Relaxed structures: Zn3As2

Biaxial strain was applied to Zn3As2 in the (001) plane. Positive strain is tensile. The atoms and the rest of the lattice relaxed, so that the only stress is the imposed one.

Zn3As2 (Ia-3), relaxed in PBE (VASP):
{"group": "Ia-3", "cell": {"a": 11.927}, "sites": [["As", "8a", 0, 0, 0], ["As", "24d", 0, 0.25, 0.2584], ["Zn", "48e", 0.1098, 0.1435, 0.6183]]}

Zn3As2 (Ia-3), relaxed in r2SCAN (VASP):
{"group": "Ia-3", "cell": {"a": 11.761}, "sites": [["As", "8a", 0, 0, 0], ["As", "24d", 0, 0.25, 0.2589], ["Zn", "48e", 0.1097, 0.1429, 0.6192]]}

Zn3As2 (Ia-3), -2% biaxial strain in the (001) plane, relaxed in PBE (VASP):
{"group": "Ibca", "cell": {"a": 11.689, "b": 11.689, "c": 12.186}, "sites": [["As", "8a", 0, 0, 0], ["As", "8c", 0.2412, 0, 0.75], ["As", "8d", 0.25, 0.2424, 0.5], ["As", "8e", 0, 0.25, 0.258], ["Zn", "16f", 0.11, 0.1428, 0.6186], ["Zn", "16f", 0.1195, 0.1101, 0.3587], ["Zn", "16f", 0.142, 0.1194, 0.8878]]}

Zn3As2 (Ia-3), -1% biaxial strain in the (001) plane, relaxed in PBE (VASP):
{"group": "Ibca", "cell": {"a": 11.808, "b": 11.808, "c": 12.053}, "sites": [["As", "8a", 0, 0, 0], ["As", "8c", 0.2411, 0, 0.75], ["As", "8d", 0.25, 0.2418, 0.5], ["As", "8e", 0, 0.25, 0.2583], ["Zn", "16f", 0.1097, 0.1433, 0.6185], ["Zn", "16f", 0.1189, 0.1098, 0.3573], ["Zn", "16f", 0.1429, 0.1189, 0.8893]]}

Zn3As2 (Ia-3), +1% biaxial strain in the (001) plane, relaxed in PBE (VASP):
{"group": "Ibca", "cell": {"a": 11.795, "b": 12.047, "c": 12.047}, "sites": [["As", "8a", 0, 0, 0], ["As", "8c", 0.2415, 0, 0.75], ["As", "8d", 0.25, 0.242, 0.5], ["As", "8e", 0, 0.25, 0.2585], ["Zn", "16f", 0.1089, 0.1441, 0.6178], ["Zn", "16f", 0.1182, 0.11, 0.3562], ["Zn", "16f", 0.1444, 0.1178, 0.8901]]}

Zn3As2 (Ia-3), +2% biaxial strain in the (001) plane, relaxed in PBE (VASP):
{"group": "Ibca", "cell": {"a": 11.653, "b": 12.166, "c": 12.166}, "sites": [["As", "8a", 0, 0, 0], ["As", "8c", 0.2412, 0, 0.75], ["As", "8d", 0.25, 0.2423, 0.5], ["As", "8e", 0, 0.25, 0.2586], ["Zn", "16f", 0.1079, 0.1442, 0.6174], ["Zn", "16f", 0.1184, 0.1103, 0.3562], ["Zn", "16f", 0.145, 0.1176, 0.8899]]}

Zn3As2 (Ia-3), +2% biaxial strain in the (001) plane, relaxed in r2SCAN (VASP):
{"group": "Ibca", "cell": {"a": 11.504, "b": 11.993, "c": 11.993}, "sites": [["As", "8a", 0, 0, 0], ["As", "8c", 0.2406, 0, 0.75], ["As", "8d", 0.25, 0.2432, 0.5], ["As", "8e", 0, 0.25, 0.2596], ["Zn", "16f", 0.1082, 0.1452, 0.6177], ["Zn", "16f", 0.1186, 0.1087, 0.3568], ["Zn", "16f", 0.1431, 0.1184, 0.8891]]}

Zn3As2 (Ia-3), +2% biaxial strain in the (001) plane, other dimensions held, relaxed in PBE (VASP):
{"group": "Ibca", "cell": {"a": 11.927, "b": 12.166, "c": 12.166}, "sites": [["As", "8a", 0, 0, 0], ["As", "8c", 0.2417, 0, 0.75], ["As", "8d", 0.25, 0.2427, 0.5], ["As", "8e", 0, 0.25, 0.2581], ["Zn", "16f", 0.1079, 0.1465, 0.616], ["Zn", "16f", 0.1166, 0.1086, 0.3539], ["Zn", "16f", 0.1463, 0.1164, 0.8911]]}
